Relaxed structures: Sc5Si3

Films of Sc5Si3 with (101) faces were cut to different thicknesses. Each has the bulk's composition, and bare surfaces. The in-plane lattice was held at the bulk's, and all atoms relaxed.

Sc5Si3 (I4/mcm), relaxed in r2SCAN:
{"group": "I4/mcm", "cell": {"a": 10.627, "c": 5.455}, "sites": [["Sc", "4b", 0, 0.5, 0.25], ["Sc", "16k", 0.0826, 0.2143, 0], ["Si", "4a", 0, 0, 0.25], ["Si", "8h", 0.1588, 0.3412, 0.5]]}

Sc5Si3 (I4/mcm), relaxed in PBEsol:
{"group": "I4/mcm", "cell": {"a": 10.573, "c": 5.328}, "sites": [["Sc", "4b", 0, 0.5, 0.25], ["Sc", "16k", 0.0822, 0.2152, 0], ["Si", "4a", 0, 0, 0.25], ["Si", "8h", 0.1596, 0.3404, 0.5]]}

Sc5Si3 (I4/mcm), relaxed in r2SCAN+rVV10:
{"group": "I4/mcm", "cell": {"a": 10.61, "c": 5.431}, "sites": [["Sc", "4b", 0, 0.5, 0.25], ["Sc", "16k", 0.0826, 0.2146, 0], ["Si", "4a", 0, 0, 0.25], ["Si", "8h", 0.1589, 0.3411, 0.5]]}

The (101) surface of Sc5Si3 (I4/mcm), 4.8 Å film, relaxed in r2SCAN:
16
Lattice="7.994 -0.015 0 -0.9155 7.9414 0 0 0 16.9757" pbc="T T F"
Sc 5.943 5.902 6.68
Si 2.089 2.939 7.147
Sc -0.047 1.169 7.16
Sc 4.734 2.816 7.203
Sc 2.906 5.543 7.332
Si 0.367 6.673 7.387
Si 5.494 0.005 7.85
Sc -0.134 4.088 8.345
Sc 2.827 0.631 8.63
Si 5.193 4.699 9.126
Si 1.41 5.988 9.589
Sc 6.865 7.102 9.644
Si 0.604 1.78 9.828
Sc 5.952 1.888 9.772
Sc 2.74 3.55 9.815
Sc 3.828 6.743 10.296

The (101) surface of Sc5Si3 (I4/mcm), 4.8 Å film, relaxed in PBEsol:
16
Lattice="7.9366 -0.0001 0 -0.8942 7.886 0 0 0 16.9757" pbc="T T F"
Sc 5.912 5.875 6.69
Sc -0.059 1.141 7.153
Sc 4.703 2.799 7.216
Si 2.055 2.906 7.22
Sc 2.904 5.511 7.356
Si 0.389 6.624 7.4
Si 5.461 0.007 7.884
Sc -0.15 4.071 8.344
Sc 2.832 0.621 8.632
Si 5.158 4.686 9.092
Si 1.399 5.955 9.575
Sc 6.82 7.067 9.619
Si 0.628 1.786 9.756
Sc 5.916 1.893 9.76
Sc 2.741 3.551 9.823
Sc 3.813 6.704 10.286

The (101) surface of Sc5Si3 (I4/mcm), 4.8 Å film, relaxed in r2SCAN+rVV10:
16
Lattice="7.9789 -0.0127 0 -0.9115 7.9267 0 0 0 16.9757" pbc="T T F"
Sc 5.936 5.894 6.672
Si 2.087 2.933 7.149
Sc -0.049 1.167 7.158
Sc 4.73 2.808 7.199
Sc 2.904 5.536 7.335
Si 0.37 6.662 7.385
Si 5.484 0.005 7.857
Sc -0.133 4.08 8.342
Sc 2.822 0.631 8.633
Si 5.184 4.693 9.119
Si 1.408 5.975 9.59
Sc 6.852 7.089 9.64
Si 0.602 1.778 9.827
Sc 5.938 1.89 9.777
Sc 2.738 3.544 9.818
Sc 3.821 6.732 10.304

The (101) surface of Sc5Si3 (I4/mcm), 7.1 Å film, relaxed in r2SCAN:
24
Lattice="7.994 -0.015 0 -0.9155 7.9414 0 0 0 19.3547" pbc="T T F"
Sc 5.922 5.952 6.729
Sc 4.777 2.806 7.017
Si 2.152 2.914 7.105
Sc 0.021 1.207 7.286
Si 0.401 6.732 7.339
Sc 2.915 5.628 7.41
Si 5.425 0.044 7.819
Sc -0.073 4.118 8.097
Sc 2.785 0.618 8.805
Si 5.279 4.602 9.157
Sc 6.786 7.049 9.603
Sc 5.811 1.968 9.677
Si 1.35 5.939 9.677
Sc 2.756 3.524 9.752
Si 0.494 1.751 10.198
Sc 3.895 6.751 10.549
Sc -0.3 4.32 11.258
Si 3.943 1.367 11.536
Sc 0.865 7.459 11.945
Si 2.245 5.085 12.016
Sc 4.792 4.07 12.068
Si 6.248 6.38 12.249
Sc 6.761 1.035 12.338
Sc 1.763 2.542 12.626

The (101) surface of Sc5Si3 (I4/mcm), 7.1 Å film, relaxed in PBEsol:
24
Lattice="7.9366 -0.0001 0 -0.8942 7.886 0 0 0 19.3547" pbc="T T F"
Sc 5.901 5.923 6.763
Sc 4.756 2.787 7.06
Si 2.145 2.89 7.138
Sc 0.017 1.184 7.31
Sc 2.919 5.592 7.443
Si 0.422 6.678 7.372
Si 5.385 0.044 7.849
Sc -0.065 4.079 8.128
Sc 2.773 0.616 8.812
Si 5.255 4.593 9.161
Sc 6.75 7.027 9.601
Sc 5.771 1.963 9.677
Si 1.351 5.901 9.677
Sc 2.756 3.506 9.754
Si 0.506 1.747 10.193
Sc 3.876 6.718 10.542
Sc -0.3 4.288 11.227
Si 3.907 1.364 11.506
Sc 0.867 7.424 11.911
Sc 4.751 4.044 12.045
Si 2.228 5.065 11.983
Si 6.206 6.351 12.217
Sc 6.704 1.047 12.294
Sc 1.754 2.539 12.592

The (101) surface of Sc5Si3 (I4/mcm), 7.1 Å film, relaxed in r2SCAN+rVV10:
24
Lattice="7.9789 -0.0127 0 -0.9115 7.9267 0 0 0 19.3547" pbc="T T F"
Sc 5.916 5.941 6.726
Sc 4.774 2.798 7.018
Si 2.151 2.907 7.108
Sc 0.018 1.204 7.284
Si 0.405 6.72 7.342
Sc 2.914 5.617 7.414
Si 5.415 0.043 7.824
Sc -0.071 4.106 8.103
Sc 2.78 0.618 8.808
Si 5.272 4.596 9.156
Sc 6.775 7.039 9.602
Sc 5.8 1.966 9.677
Si 1.349 5.929 9.677
Sc 2.753 3.518 9.752
Si 0.494 1.749 10.199
Sc 3.89 6.74 10.547
Sc -0.302 4.312 11.252
Si 3.933 1.366 11.531
Sc 0.863 7.449 11.941
Si 2.242 5.079 12.013
Sc 4.783 4.061 12.07
Si 6.235 6.372 12.247
Sc 6.743 1.04 12.336
Sc 1.758 2.541 12.629

The (101) surface of Sc5Si3 (I4/mcm), 9.5 Å film, relaxed in r2SCAN:
32
Lattice="7.994 -0.015 0 -0.9155 7.9414 0 0 0 21.7337" pbc="T T F"
Sc 5.864 5.918 6.72
Sc 4.693 2.808 7.003
Si 2.079 2.897 7.111
Sc -0.045 1.153 7.199
Si 0.314 6.702 7.341
Sc 2.824 5.579 7.361
Si 5.35 0.002 7.762
Sc -0.126 4.063 8.184
Sc 2.727 0.608 8.73
Si 5.228 4.592 9.139
Sc 5.777 1.932 9.56
Si 1.296 5.927 9.673
Sc 6.726 7.001 9.652
Sc 2.705 3.494 9.828
Si 0.471 1.782 10.141
Sc 3.832 6.706 10.361
Sc -0.25 4.343 11.373
Si 4.026 1.326 11.593
Sc 0.877 7.555 11.905
Sc 4.849 4.033 12.082
Si 2.286 5.123 12.061
Sc 6.714 1.161 12.174
Si 6.348 6.442 12.595
Sc 1.77 2.5 13.003
Sc 3.707 6.986 13.55
Si 7.141 3.091 13.971
Si 3.267 4.347 14.392
Sc 0.757 5.47 14.373
Sc 4.542 1.955 14.535
Si 2.418 0.211 14.622
Sc 7.798 0.285 14.731
Sc 5.712 5.117 15.014

The (101) surface of Sc5Si3 (I4/mcm), 9.5 Å film, relaxed in PBEsol:
32
Lattice="7.9366 -0.0001 0 -0.8942 7.886 0 0 0 21.7337" pbc="T T F"
Sc 5.853 5.881 6.764
Sc 4.685 2.779 7.055
Si 2.083 2.87 7.164
Sc -0.037 1.125 7.256
Sc 2.842 5.535 7.412
Si 0.345 6.634 7.412
Si 4.428 7.88 7.812
Sc -0.116 4.016 8.229
Sc 2.727 0.602 8.765
Si 5.196 4.571 9.145
Sc 5.735 1.92 9.586
Si 1.302 5.884 9.682
Sc 6.687 6.965 9.675
Sc 2.703 3.468 9.847
Si 0.486 1.772 10.136
Sc 3.818 6.672 10.374
Sc -0.242 4.309 11.36
Si 3.984 1.323 11.598
Sc 0.874 7.514 11.886
Sc 6.672 1.175 12.148
Sc 4.826 4.016 12.059
Si 2.274 5.098 12.052
Si 6.317 6.41 12.589
Sc 1.743 2.493 12.969
Sc 3.693 6.965 13.505
Si 7.085 3.101 13.922
Si 3.231 4.348 14.321
Sc 0.734 5.446 14.322
Sc 4.508 1.97 14.477
Si 2.387 0.225 14.57
Sc 7.722 0.316 14.679
Sc 5.66 5.1 14.969

The (101) surface of Sc5Si3 (I4/mcm), 9.5 Å film, relaxed in r2SCAN+rVV10:
32
Lattice="7.9789 -0.0127 0 -0.9115 7.9267 0 0 0 21.7337" pbc="T T F"
Sc 5.863 5.906 6.718
Sc 4.696 2.797 7.006
Si 2.084 2.891 7.118
Sc -0.041 1.151 7.201
Si 0.323 6.689 7.347
Sc 2.831 5.569 7.371
Si 5.345 0 7.772
Sc -0.12 4.054 8.188
Sc 2.728 0.607 8.739
Si 5.224 4.585 9.143
Sc 5.769 1.929 9.565
Si 1.298 5.916 9.677
Sc 6.717 6.992 9.651
Sc 2.705 3.487 9.832
Si 0.475 1.779 10.142
Sc 3.832 6.695 10.368
Sc -0.254 4.335 11.366
Si 4.015 1.325 11.591
Sc 0.873 7.544 11.901
Sc 4.84 4.026 12.083
Si 2.28 5.115 12.057
Sc 6.699 1.162 12.169
Si 6.333 6.433 12.591
Sc 1.761 2.496 12.994
Sc 3.698 6.977 13.546
Si 7.123 3.09 13.962
Si 3.254 4.341 14.387
Sc 0.747 5.461 14.363
Sc 4.531 1.952 14.532
Si 2.406 0.213 14.616
Sc 7.773 0.293 14.727
Sc 5.694 5.112 15.016

The (101) surface of Sc5Si3 (I4/mcm), 11.9 Å film, relaxed in r2SCAN:
40
Lattice="7.994 -0.015 0 -0.9155 7.9414 0 0 0 24.1126" pbc="T T F"
Sc 5.903 5.964 6.675
Sc 4.726 2.835 7.002
Si 2.113 2.945 7.096
Sc -0.012 1.205 7.19
Si 0.361 6.749 7.332
Sc 2.876 5.626 7.375
Si 5.389 0.029 7.751
Sc -0.101 4.122 8.124
Sc 2.768 0.645 8.743
Si 5.256 4.624 9.124
Sc 5.792 1.962 9.55
Sc 6.75 7.048 9.59
Si 1.314 5.97 9.661
Sc 2.736 3.552 9.795
Si 0.495 1.825 10.096
Sc 3.881 6.717 10.421
Sc -0.295 4.356 11.299
Si 4.01 1.323 11.581
Sc 0.883 7.564 11.921
Sc 6.702 1.149 12.056
Si 2.26 5.142 12.056
Sc 4.822 4.046 12.191
Si 6.262 6.435 12.531
Sc 1.767 2.515 12.813
Sc 3.642 6.93 13.692
Si 7.157 3 14.017
Sc 0.626 5.436 14.318
Sc 4.563 1.877 14.523
Si 3.189 4.295 14.451
Sc 7.612 0.337 14.563
Si 2.323 0.119 14.988
Sc 5.728 5.125 15.37
Sc 1.512 2.682 15.989
Si 4.821 7.66 16.361
Sc 2.671 5.809 16.737
Si 4.07 3.436 16.781
Sc 6.598 2.426 16.922
Si 0.093 4.749 17.017
Sc -0.31 7.333 17.11
Sc 3.582 0.913 17.438

The (101) surface of Sc5Si3 (I4/mcm), 11.9 Å film, relaxed in PBEsol:
40
Lattice="7.9366 -0.0001 0 -0.8942 7.886 0 0 0 24.1126" pbc="T T F"
Sc 5.902 5.912 6.756
Sc 4.733 2.792 7.081
Si 2.13 2.898 7.178
Sc 0.006 1.166 7.268
Sc 2.902 5.567 7.448
Si 0.405 6.673 7.414
Si 5.371 0.008 7.829
Sc -0.075 4.065 8.193
Sc 2.781 0.624 8.802
Si 5.244 4.591 9.163
Sc 5.772 1.942 9.598
Sc 6.735 7 9.635
Si 1.337 5.913 9.699
Sc 2.753 3.515 9.837
Si 0.53 1.804 10.121
Sc 3.882 6.672 10.455
Sc -0.283 4.313 11.309
Si 3.979 1.315 11.594
Sc 0.885 7.518 11.926
Sc 6.664 1.163 12.056
Si 2.253 5.112 12.056
Sc 4.799 4.023 12.186
Si 6.223 6.399 12.519
Sc 1.745 2.502 12.803
Sc 3.62 6.906 13.658
Si 7.097 3.026 13.992
Sc 0.61 5.429 14.275
Si 3.153 4.292 14.413
Sc 7.539 0.365 14.515
Sc 4.519 1.892 14.478
Si 2.294 0.139 14.95
Sc 5.671 5.131 15.31
Sc 1.475 2.681 15.92
Si 4.768 7.635 16.283
Si 4.013 3.451 16.698
Sc 2.632 5.808 16.664
Sc 6.522 2.434 16.844
Si 0.067 4.74 16.935
Sc -0.331 7.314 17.032
Sc 3.531 0.941 17.357

The (101) surface of Sc5Si3 (I4/mcm), 11.9 Å film, relaxed in r2SCAN+rVV10:
40
Lattice="7.9789 -0.0127 0 -0.9115 7.9267 0 0 0 24.1126" pbc="T T F"
Sc 5.902 5.949 6.678
Sc 4.728 2.823 7.01
Si 2.116 2.934 7.106
Sc -0.01 1.2 7.197
Si 0.37 6.733 7.342
Sc 2.88 5.612 7.387
Si 5.384 0.025 7.765
Sc -0.095 4.109 8.134
Sc 2.768 0.641 8.754
Si 5.253 4.613 9.133
Sc 5.785 1.957 9.559
Sc 6.742 7.034 9.595
Si 1.317 5.956 9.669
Sc 2.737 3.541 9.803
Si 0.5 1.819 10.102
Sc 3.881 6.704 10.428
Sc -0.295 4.345 11.299
Si 4.002 1.319 11.584
Sc 0.88 7.552 11.921
Sc 6.69 1.149 12.056
Si 2.256 5.132 12.056
Sc 4.815 4.037 12.192
Si 6.25 6.424 12.529
Sc 1.761 2.509 12.814
Sc 3.635 6.923 13.684
Si 7.141 3.002 14.011
Sc 0.621 5.431 14.31
Si 3.18 4.292 14.444
Sc 4.552 1.877 14.517
Sc 7.594 0.341 14.553
Si 2.315 0.125 14.98
Sc 5.715 5.122 15.358
Sc 1.504 2.681 15.979
Si 4.807 7.652 16.348
Sc 2.662 5.807 16.726
Si 4.059 3.438 16.771
Sc 6.583 2.425 16.916
Si 0.088 4.746 17.006
Sc -0.317 7.329 17.103
Sc 3.568 0.92 17.434
